Relaxed structures: La2Rh5B4

In La2Rh5B4, one Rh atom in 15 (site 1 of 3) was replaced by Co, Pt or Au. All runs used one cell of 33 atoms, in which the atoms and the lattice relaxed.

La2Rh5B4 (Fmmm), relaxed in r2SCAN+rVV10:
{"group": "Fmmm", "cell": {"a": 5.505, "b": 10.013, "c": 11.282}, "sites": [["B", "16m", 0, 0.1621, 0.1295], ["La", "8i", 0, 0, 0.3574], ["Rh", "4a", 0, 0, 0], ["Rh", "8e", 0.25, 0.25, 0], ["Rh", "8f", 0.25, 0.25, 0.25]]}

La2Rh5B4 (Fmmm), relaxed in HSE06:
{"group": "Fmmm", "cell": {"a": 5.503, "b": 9.999, "c": 11.247}, "sites": [["B", "16m", 0, 0.1634, 0.1287], ["La", "8i", 0, 0, 0.3564], ["Rh", "4a", 0, 0, 0], ["Rh", "8e", 0.25, 0.25, 0], ["Rh", "8f", 0.25, 0.25, 0.25]]}

Co substituting for Rh (site 1 of 3) in La2Rh5B4 (Fmmm), 1 in 15, relaxed in r2SCAN:
{"group": "Fmmm", "cell": {"a": 9.944, "b": 11.302, "c": 16.554}, "sites": [["B", "16o", 0.1537, 0.1275, 0], ["B", "32p", 0.1638, 0.129, 0.3342], ["Co", "4a", 0, 0, 0], ["La", "8h", 0, 0.1415, 0.5], ["La", "16m", 0, 0.1422, 0.1658], ["Rh", "8d", 0.25, 0, 0.25], ["Rh", "8f", 0.25, 0.25, 0.25], ["Rh", "8i", 0, 0, 0.3346], ["Rh", "16j", 0.25, 0.25, 0.0826], ["Rh", "16n", 0.2448, 0, 0.083]]}

Co substituting for Rh (site 1 of 3) in La2Rh5B4 (Fmmm), 1 in 15, relaxed in PBEsol:
{"group": "Fmmm", "cell": {"a": 9.857, "b": 11.224, "c": 16.426}, "sites": [["B", "16o", 0.1518, 0.1282, 0], ["B", "32p", 0.1625, 0.1295, 0.3342], ["Co", "4a", 0, 0, 0], ["La", "8h", 0, 0.1409, 0.5], ["La", "16m", 0, 0.1419, 0.1657], ["Rh", "8d", 0.25, 0, 0.25], ["Rh", "8f", 0.25, 0.25, 0.25], ["Rh", "8i", 0, 0, 0.3344], ["Rh", "16j", 0.25, 0.25, 0.0825], ["Rh", "16n", 0.2452, 0, 0.0829]]}

Co substituting for Rh (site 1 of 3) in La2Rh5B4 (Fmmm), 1 in 15, relaxed in r2SCAN+rVV10:
{"group": "Fmmm", "cell": {"a": 9.905, "b": 11.276, "c": 16.51}, "sites": [["B", "16o", 0.153, 0.1278, 0], ["B", "32p", 0.1633, 0.1292, 0.3342], ["Co", "4a", 0, 0, 0], ["La", "8h", 0, 0.1411, 0.5], ["La", "16m", 0, 0.1419, 0.1659], ["Rh", "8d", 0.25, 0, 0.25], ["Rh", "8f", 0.25, 0.25, 0.25], ["Rh", "8i", 0, 0, 0.3346], ["Rh", "16j", 0.25, 0.25, 0.0826], ["Rh", "16n", 0.2448, 0, 0.083]]}

Co substituting for Rh (site 1 of 3) in La2Rh5B4 (Fmmm), 1 in 15, relaxed in HSE06:
{"group": "Fmmm", "cell": {"a": 9.885, "b": 11.245, "c": 16.507}, "sites": [["B", "16o", 0.1544, 0.1272, 0], ["B", "32p", 0.1646, 0.1284, 0.3342], ["Co", "4a", 0, 0, 0], ["La", "8h", 0, 0.1415, 0.5], ["La", "16m", 0, 0.1432, 0.166], ["Rh", "8d", 0.25, 0, 0.25], ["Rh", "8f", 0.25, 0.25, 0.25], ["Rh", "8i", 0, 0, 0.3347], ["Rh", "16j", 0.25, 0.25, 0.0826], ["Rh", "16n", 0.244, 0, 0.083]]}

Pt substituting for Rh (site 1 of 3) in La2Rh5B4 (Fmmm), 1 in 15, relaxed in r2SCAN:
{"group": "Fmmm", "cell": {"a": 10.086, "b": 11.305, "c": 16.583}, "sites": [["B", "16o", 0.1653, 0.1294, 0], ["B", "32p", 0.1619, 0.1298, 0.333], ["La", "8h", 0, 0.1434, 0.5], ["La", "16m", 0, 0.1439, 0.1685], ["Pt", "4a", 0, 0, 0], ["Rh", "8d", 0.25, 0, 0.25], ["Rh", "8f", 0.25, 0.25, 0.25], ["Rh", "8i", 0, 0, 0.3331], ["Rh", "16j", 0.25, 0.25, 0.0835], ["Rh", "16n", 0.2487, 0, 0.4163]]}

Pt substituting for Rh (site 1 of 3) in La2Rh5B4 (Fmmm), 1 in 15, relaxed in PBEsol:
{"group": "Fmmm", "cell": {"a": 9.996, "b": 11.23, "c": 16.461}, "sites": [["B", "16o", 0.1641, 0.13, 0], ["B", "32p", 0.1606, 0.1303, 0.333], ["La", "8h", 0, 0.1431, 0.5], ["La", "16m", 0, 0.1436, 0.1684], ["Pt", "4a", 0, 0, 0], ["Rh", "8d", 0.25, 0, 0.25], ["Rh", "8f", 0.25, 0.25, 0.25], ["Rh", "8i", 0, 0, 0.3332], ["Rh", "16j", 0.25, 0.25, 0.0835], ["Rh", "16n", 0.2489, 0, 0.4163]]}

Pt substituting for Rh (site 1 of 3) in La2Rh5B4 (Fmmm), 1 in 15, relaxed in r2SCAN+rVV10:
{"group": "Fmmm", "cell": {"a": 10.047, "b": 11.278, "c": 16.538}, "sites": [["B", "16o", 0.1647, 0.1297, 0], ["B", "32p", 0.1615, 0.13, 0.333], ["La", "8h", 0, 0.1431, 0.5], ["La", "16m", 0, 0.1436, 0.1684], ["Pt", "4a", 0, 0, 0], ["Rh", "8d", 0.25, 0, 0.25], ["Rh", "8f", 0.25, 0.25, 0.25], ["Rh", "8i", 0, 0, 0.3332], ["Rh", "16j", 0.25, 0.25, 0.0835], ["Rh", "16n", 0.2489, 0, 0.4163]]}

Pt substituting for Rh (site 1 of 3) in La2Rh5B4 (Fmmm), 1 in 15, relaxed in HSE06:
{"group": "Fmmm", "cell": {"a": 10.041, "b": 11.243, "c": 16.523}, "sites": [["B", "16o", 0.1663, 0.1291, 0], ["B", "32p", 0.1627, 0.1293, 0.333], ["La", "8h", 0, 0.1442, 0.5], ["La", "16m", 0, 0.1448, 0.1686], ["Pt", "4a", 0, 0, 0], ["Rh", "8d", 0.25, 0, 0.25], ["Rh", "8f", 0.25, 0.25, 0.25], ["Rh", "8i", 0, 0, 0.3332], ["Rh", "16j", 0.25, 0.25, 0.0835], ["Rh", "16n", 0.2488, 0, 0.4163]]}

Au substituting for Rh (site 1 of 3) in La2Rh5B4 (Fmmm), 1 in 15, relaxed in r2SCAN:
{"group": "Fmmm", "cell": {"a": 10.175, "b": 11.287, "c": 16.605}, "sites": [["Au", "4a", 0, 0, 0], ["B", "16o", 0.1706, 0.129, 0], ["B", "32p", 0.1613, 0.1303, 0.3324], ["La", "8h", 0, 0.1435, 0.5], ["La", "16m", 0, 0.1451, 0.1703], ["Rh", "8d", 0.25, 0, 0.25], ["Rh", "8f", 0.25, 0.25, 0.25], ["Rh", "8i", 0, 0, 0.3312], ["Rh", "16j", 0.25, 0.25, 0.0838], ["Rh", "16n", 0.2451, 0, 0.416]]}

Au substituting for Rh (site 1 of 3) in La2Rh5B4 (Fmmm), 1 in 15, relaxed in PBEsol:
{"group": "Fmmm", "cell": {"a": 10.073, "b": 11.215, "c": 16.485}, "sites": [["Au", "4a", 0, 0, 0], ["B", "16o", 0.1689, 0.1296, 0], ["B", "32p", 0.16, 0.1307, 0.3325], ["La", "8h", 0, 0.1431, 0.5], ["La", "16m", 0, 0.1447, 0.1702], ["Rh", "8d", 0.25, 0, 0.25], ["Rh", "8f", 0.25, 0.25, 0.25], ["Rh", "8i", 0, 0, 0.3316], ["Rh", "16j", 0.25, 0.25, 0.0838], ["Rh", "16n", 0.2456, 0, 0.416]]}

Au substituting for Rh (site 1 of 3) in La2Rh5B4 (Fmmm), 1 in 15, relaxed in r2SCAN+rVV10:
{"group": "Fmmm", "cell": {"a": 10.127, "b": 11.264, "c": 16.56}, "sites": [["Au", "4a", 0, 0, 0], ["B", "16o", 0.1696, 0.1295, 0], ["B", "32p", 0.1609, 0.1304, 0.3325], ["La", "8h", 0, 0.1431, 0.5], ["La", "16m", 0, 0.1447, 0.1702], ["Rh", "8d", 0.25, 0, 0.25], ["Rh", "8f", 0.25, 0.25, 0.25], ["Rh", "8i", 0, 0, 0.3316], ["Rh", "16j", 0.25, 0.25, 0.0838], ["Rh", "16n", 0.2457, 0, 0.416]]}

Au substituting for Rh (site 1 of 3) in La2Rh5B4 (Fmmm), 1 in 15, relaxed in HSE06:
{"group": "Fmmm", "cell": {"a": 10.13, "b": 11.23, "c": 16.545}, "sites": [["Au", "4a", 0, 0, 0], ["B", "16o", 0.1719, 0.1288, 0], ["B", "32p", 0.162, 0.1298, 0.3323], ["La", "8h", 0, 0.144, 0.5], ["La", "16m", 0, 0.1463, 0.1706], ["Rh", "8d", 0.25, 0, 0.25], ["Rh", "8f", 0.25, 0.25, 0.25], ["Rh", "8i", 0, 0, 0.3315], ["Rh", "16j", 0.25, 0.25, 0.0837], ["Rh", "16n", 0.2455, 0, 0.4159]]}
